Relaxed structures: Al2B3N3P2

In Al2B3N3P2, every P atom was replaced by As or Sb. Each began in the structure of Al2B3N3P2, and the atoms and the lattice relaxed within its symmetry.

Al2B3N3P2 (R3m), unstable to distortion according to a learned potential, relaxed in vdW-DF2 (VASP):
{"group": "R3m", "cell": {"a": 2.901, "c": 47.01}, "sites": [["Al", "3a", 0, 0, 0.6084], ["Al", "3a", 0, 0, 0.7704], ["B", "3a", 0, 0, 0.2232], ["B", "3a", 0, 0, 0.384], ["B", "3a", 0, 0, 0.9904], ["N", "3a", 0, 0, 0.5678], ["N", "3a", 0, 0, 0.7274], ["N", "3a", 0, 0, 0.957], ["P", "3a", 0, 0, 0.1801], ["P", "3a", 0, 0, 0.3414]]}

Al2B3N3As2 (R3m), unstable to distortion according to a learned potential, relaxed in rev-vdW-DF2 (VASP):
{"group": "R3m", "cell": {"a": 2.876, "c": 46.392}, "sites": [["Al", "3a", 0, 0, 0.6054], ["Al", "3a", 0, 0, 0.7768], ["As", "3a", 0, 0, 0.1746], ["As", "3a", 0, 0, 0.3432], ["B", "3a", 0, 0, 0.2208], ["B", "3a", 0, 0, 0.3905], ["B", "3a", 0, 0, 0.9872], ["N", "3a", 0, 0, 0.5649], ["N", "3a", 0, 0, 0.7319], ["N", "3a", 0, 0, 0.9547]]}

Al2B3N3As2 (R3m), unstable to distortion according to a learned potential, relaxed in vdW-DF2 (VASP):
{"group": "R3m", "cell": {"a": 2.954, "c": 48.579}, "sites": [["Al", "3a", 0, 0, 0.2291], ["Al", "3a", 0, 0, 0.3924], ["As", "3a", 0, 0, 0.6588], ["As", "3a", 0, 0, 0.8202], ["B", "3a", 0, 0, 0.0126], ["B", "3a", 0, 0, 0.6139], ["B", "3a", 0, 0, 0.7756], ["N", "3a", 0, 0, 0.0443], ["N", "3a", 0, 0, 0.2717], ["N", "3a", 0, 0, 0.4314]]}

Al2B3N3Sb2 (R3m), unstable to distortion according to a learned potential, relaxed in rev-vdW-DF2 (VASP):
{"group": "R3m", "cell": {"a": 2.919, "c": 51.764}, "sites": [["Al", "3a", 0, 0, 0.6006], ["Al", "3a", 0, 0, 0.7798], ["B", "3a", 0, 0, 0.2217], ["B", "3a", 0, 0, 0.4055], ["B", "3a", 0, 0, 0.9761], ["N", "3a", 0, 0, 0.564], ["N", "3a", 0, 0, 0.7377], ["N", "3a", 0, 0, 0.9479], ["Sb", "3a", 0, 0, 0.1755], ["Sb", "3a", 0, 0, 0.3412]]}

Al2B3N3Sb2 (R3m), unstable to distortion according to a learned potential, relaxed in vdW-DF2 (VASP):
{"group": "R3m", "cell": {"a": 2.992, "c": 55.034}, "sites": [["Al", "3a", 0, 0, 0.6012], ["Al", "3a", 0, 0, 0.7773], ["B", "3a", 0, 0, 0.2241], ["B", "3a", 0, 0, 0.4045], ["B", "3a", 0, 0, 0.9742], ["N", "3a", 0, 0, 0.5668], ["N", "3a", 0, 0, 0.7368], ["N", "3a", 0, 0, 0.9474], ["Sb", "3a", 0, 0, 0.1804], ["Sb", "3a", 0, 0, 0.3372]]}

Al2B3N3As2 (R3m), held on the lattice of Al2B3N3P2, relaxed in r2SCAN+rVV10 (VASP):
{"group": "R3m", "cell": {"a": 2.826, "c": 44.211}, "sites": [["Al", "3a", 0, 0, 0.6043], ["Al", "3a", 0, 0, 0.7805], ["As", "3a", 0, 0, 0.1707], ["As", "3a", 0, 0, 0.3445], ["B", "3a", 0, 0, 0.2182], ["B", "3a", 0, 0, 0.393], ["B", "3a", 0, 0, 0.9878], ["N", "3a", 0, 0, 0.5624], ["N", "3a", 0, 0, 0.7346], ["N", "3a", 0, 0, 0.954]]}

Al2B3N3As2 (R3m), held on the lattice of Al2B3N3P2, relaxed in rev-vdW-DF2 (VASP):
{"group": "R3m", "cell": {"a": 2.832, "c": 44.382}, "sites": [["Al", "3a", 0, 0, 0.6043], ["Al", "3a", 0, 0, 0.7801], ["As", "3a", 0, 0, 0.1709], ["As", "3a", 0, 0, 0.3446], ["B", "3a", 0, 0, 0.2186], ["B", "3a", 0, 0, 0.3929], ["B", "3a", 0, 0, 0.9877], ["N", "3a", 0, 0, 0.5625], ["N", "3a", 0, 0, 0.7343], ["N", "3a", 0, 0, 0.9542]]}

Al2B3N3As2 (R3m), held on the lattice of Al2B3N3P2, relaxed in vdW-DF2 (VASP):
{"group": "R3m", "cell": {"a": 2.901, "c": 47.013}, "sites": [["Al", "3a", 0, 0, 0.6061], ["Al", "3a", 0, 0, 0.7751], ["As", "3a", 0, 0, 0.1761], ["As", "3a", 0, 0, 0.3425], ["B", "3a", 0, 0, 0.2218], ["B", "3a", 0, 0, 0.3891], ["B", "3a", 0, 0, 0.9873], ["N", "3a", 0, 0, 0.5661], ["N", "3a", 0, 0, 0.7309], ["N", "3a", 0, 0, 0.955]]}
